Relaxed structures: Ti6AgSn

In Ti6AgSn, every Sn atom was replaced by Al, Ga or Ge. Each began in the structure of Ti6AgSn, and the atoms and the lattice relaxed within its symmetry.

Ti6AgSn (P-6m2), relaxed in PBEsol:
{"group": "P-6m2", "cell": {"a": 5.751, "c": 4.733}, "sites": [["Ag", "1a", 0, 0, 0], ["Sn", "1d", "1/3", "2/3", 0.5], ["Ti", "3j", 0.0023, 0.5011, 0], ["Ti", "3k", 0.3372, 0.1686, 0.5]]}

Ti6AgSn (P-6m2), relaxed in r2SCAN+SOC:
{"group": "P-6m2", "cell": {"a": 5.807, "c": 4.774}, "sites": [["Ag", "1a", 0, 0, 0], ["Sn", "1d", "1/3", "2/3", 0.5], ["Ti", "3j", 0.0036, 0.5018, 0], ["Ti", "3k", 0.3359, 0.1679, 0.5]]}

Ti6AgAl (P-6m2), relaxed in PBEsol:
{"group": "P-6m2", "cell": {"a": 5.686, "c": 4.671}, "sites": [["Ag", "1a", 0, 0, 0], ["Al", "1d", "1/3", "2/3", 0.5], ["Ti", "3j", 0.0097, 0.5049, 0], ["Ti", "3k", 0.3331, 0.1666, 0.5]]}

Ti6AgAl (P-6m2), relaxed in r2SCAN+SOC:
{"group": "P-6m2", "cell": {"a": 5.74, "c": 4.709}, "sites": [["Ag", "1a", 0, 0, 0], ["Al", "1d", "1/3", "2/3", 0.5], ["Ti", "3j", 0.0108, 0.5054, 0], ["Ti", "3k", 0.3319, 0.166, 0.5]]}

Ti6AgGa (P-6m2), relaxed in PBEsol:
{"group": "P-6m2", "cell": {"a": 5.653, "c": 4.666}, "sites": [["Ag", "1a", 0, 0, 0], ["Ga", "1d", "1/3", "2/3", 0.5], ["Ti", "3j", 0.0101, 0.5051, 0], ["Ti", "3k", 0.3329, 0.1664, 0.5]]}

Ti6AgGa (P-6m2), relaxed in r2SCAN+SOC:
{"group": "P-6m2", "cell": {"a": 5.707, "c": 4.708}, "sites": [["Ag", "1a", 0, 0, 0], ["Ga", "1d", "1/3", "2/3", 0.5], ["Ti", "3j", 0.0111, 0.5055, 0], ["Ti", "3k", 0.3315, 0.1658, 0.5]]}

Ti6AgGe (P-6m2), relaxed in PBEsol:
{"group": "P-6m2", "cell": {"a": 5.638, "c": 4.645}, "sites": [["Ag", "1a", 0, 0, 0], ["Ge", "1d", "1/3", "2/3", 0.5], ["Ti", "3j", 0.0106, 0.5053, 0], ["Ti", "3k", 0.335, 0.1675, 0.5]]}

Ti6AgGe (P-6m2), relaxed in r2SCAN+SOC:
{"group": "P-6m2", "cell": {"a": 5.691, "c": 4.685}, "sites": [["Ag", "1a", 0, 0, 0], ["Ge", "1d", "1/3", "2/3", 0.5], ["Ti", "3j", 0.0115, 0.5057, 0], ["Ti", "3k", 0.3339, 0.167, 0.5]]}

Ti6AgGe (P-6m2), held on the lattice of Ti6AgSn, relaxed in r2SCAN:
{"group": "P-6m2", "cell": {"a": 5.809, "c": 4.775}, "sites": [["Ag", "1a", 0, 0, 0], ["Ge", "1d", "1/3", "2/3", 0.5], ["Ti", "3j", 0.0118, 0.5059, 0], ["Ti", "3k", 0.3342, 0.1671, 0.5]]}

Ti6AgGe (P-6m2), held on the lattice of Ti6AgSn, relaxed in PBEsol:
{"group": "P-6m2", "cell": {"a": 5.751, "c": 4.733}, "sites": [["Ag", "1a", 0, 0, 0], ["Ge", "1d", "1/3", "2/3", 0.5], ["Ti", "3j", 0.0111, 0.5056, 0], ["Ti", "3k", 0.3356, 0.1678, 0.5]]}

Ti6AgGe (P-6m2), held on the lattice of Ti6AgSn, relaxed in r2SCAN+SOC:
{"group": "P-6m2", "cell": {"a": 5.807, "c": 4.774}, "sites": [["Ag", "1a", 0, 0, 0], ["Ge", "1d", "1/3", "2/3", 0.5], ["Ti", "3j", 0.0119, 0.5059, 0], ["Ti", "3k", 0.3342, 0.1671, 0.5]]}
